Relaxed structures: WMoO6

Biaxial strain was applied to a sheet of WMoO6 in its plane. Positive strain is tensile. Only the atoms relaxed in the strained cells.

A sheet of WMoO6, relaxed in PBE (VASP):
8
Lattice="3.7493 0 0 0 3.7848 0 0 0 19.355" pbc="T T F"
O 0 0 6.441
Mo 0 0 8.117
O 0 1.892 8.395
O 1.875 0 8.648
O 0 0 10.689
O 1.875 1.892 10.921
W 1.875 0 11.217
O 1.875 0 12.922

A sheet of WMoO6, -2% biaxial strain in its plane, relaxed in PBE (VASP):
8
Lattice="3.6739 0 0 0 3.709 0 0 0 19.355" pbc="T T F"
O 0 0 6.337
Mo 0 0 8.014
O 0 1.854 8.363
O 1.837 0 8.585
O 0 0 10.752
O 1.837 1.854 10.948
W 1.837 0 11.322
O 1.837 0 13.028

A sheet of WMoO6, -1% biaxial strain in its plane, relaxed in PBE (VASP):
8
Lattice="3.7114 0 0 0 3.7468 0 0 0 19.355" pbc="T T F"
O 0 0 6.392
Mo 0 0 8.069
O 0 1.873 8.379
O 1.856 0 8.62
O 0 0 10.717
O 1.856 1.873 10.934
W 1.856 0 11.266
O 1.856 0 12.972

A sheet of WMoO6, +1% biaxial strain in its plane, relaxed in PBE (VASP):
8
Lattice="3.7864 0 0 0 3.8225 0 0 0 19.355" pbc="T T F"
O 0 0 6.472
Mo 0 0 8.148
O 0 1.911 8.401
O 1.893 0 8.661
O 0 0 10.678
O 1.893 1.911 10.915
W 1.893 0 11.185
O 1.893 0 12.889

A sheet of WMoO6, +2% biaxial strain in its plane, relaxed in PBE (VASP):
8
Lattice="3.8239 0 0 0 3.8604 0 0 0 19.355" pbc="T T F"
O 0 0 6.502
Mo 0 0 8.176
O 0 1.93 8.409
O 1.912 0 8.672
O 0 0 10.668
O 1.912 1.93 10.906
W 1.912 0 11.155
O 1.912 0 12.859
